Computed properties of Mg2LaAu2Ga2 (R-3m)

Mg2LaAu2Ga2 was derived from Mg2ScAu2Ga2 (R-3m) by replacing Sc by Hf, then replacing Hf by La.

VASP relaxed the cell in r2SCAN, with PBE PAW potentials (Mg, Ga_d, La, Au), a 450 eV cutoff, Gaussian smearing of 0.1 eV. That geometry also served for the hybrid HSE06 (VASP). A copy was also relaxed with PBEsol (VASP) and the machine-learned potential PET-MAD-S 1.6.

Computing times, on virtual CPUs of a shared Intel Xeon server
Method | k-points | One run
r2SCAN (VASP) | 9×9×9 | not given
r2SCAN (GPAW) | 9×9×9 | 16 min on 8 CPUs
PBEsol (VASP) | 9×9×9 | not given
LAK (VASP) | 9×9×9 | not given
SCAN+rVV10 (VASP) | 9×9×9 | not given
HSE06 (VASP) | 8×8×8 | not given
PET-MAD-S 1.6 | n/a | under 1 s on 1 CPU
One run is the wall time to compute the 7-atom cell from scratch, at fixed geometry with those k-points, plus any analysis of its bands, orbitals and charges, which differs between methods. HSE06 (VASP) takes its exact exchange from every second k-point along each axis.

HSE06 tends to make a metal's bands too wide and its moments too large, so a GGA is often nearer to measurement. The density of states is a broadened average over interpolated bands, and can be 20% or more from the value at the Fermi level itself.

The crystal is trigonal (R-3m). Its primitive cell in JSON:
{"lattice_angstrom": [[-2.2111, 3.8297, 0.0], [2.2111, 3.8297, 0.0], [-2.2111, -1.2766, -8.8258]], "species": ["Mg", "Mg", "La", "Ga", "Ga", "Au", "Au"], "fractional": [[0.135, 0.73, 0.595], [0.865, 0.27, 0.405], [0.0, 0.0, 0.0], [0.4093, 0.1814, 0.7722], [0.5907, 0.8186, 0.2278], [0.242, 0.5161, 0.2741], [0.758, 0.4839, 0.7259]]}

Property | Method and value
Formation energy (eV/atom) | r2SCAN gives −0.649, PBEsol gives −0.600, PET-MAD-S 1.6 gives −0.676
Volume per atom (Å³) | r2SCAN gives 21.35, PBEsol gives 20.86, PET-MAD-S 1.6 gives 21.18
Bulk modulus (GPa) | PET-MAD-S 1.6 gives 81
Density of states at E_F (states/eV per atom) | r2SCAN gives 0.66, HSE06 gives 0.53, PBEsol gives 0.69

It has no band gap in r2SCAN. It has none in HSE06 either.

At 0 K, PET-MAD-S 1.6 finds no imaginary vibration in a supercell of 28 atoms.